Relaxed structures: Sn4SbAs2

The As and Sb atoms of Sn4SbAs2 were arranged in different patterns on the sites that they share. All patterns used one cell of 14 atoms with 6 of these sites, and the atoms and the lattice relaxed.

Sn4SbAs2 (Fmm2), relaxed in PBEsol:
{"group": "Fmm2", "cell": {"a": 8.207, "b": 8.242, "c": 12.218}, "sites": [["As", "8b", 0.25, 0.25, 0.2499], ["Sb", "4a", 0, 0, 0.9995], ["Sn", "8c", 0, 0.1861, 0.3876], ["Sn", "8d", 0.1867, 0, 0.6128]]}

Sn4SbAs2 (C2), relaxed in PBEsol:
{"group": "C2", "cell": {"a": 8.233, "b": 12.11, "c": 5.82, "beta": 134.86}, "sites": [["As", "2a", 0, 0.9994, 0], ["As", "2b", 0, 0.25, 0.5], ["Sb", "2b", 0, 0.7498, 0.5], ["Sn", "4c", 0.1863, 0.4011, 0.3997], ["Sn", "4c", 0.2146, 0.5993, 0.0283]]}
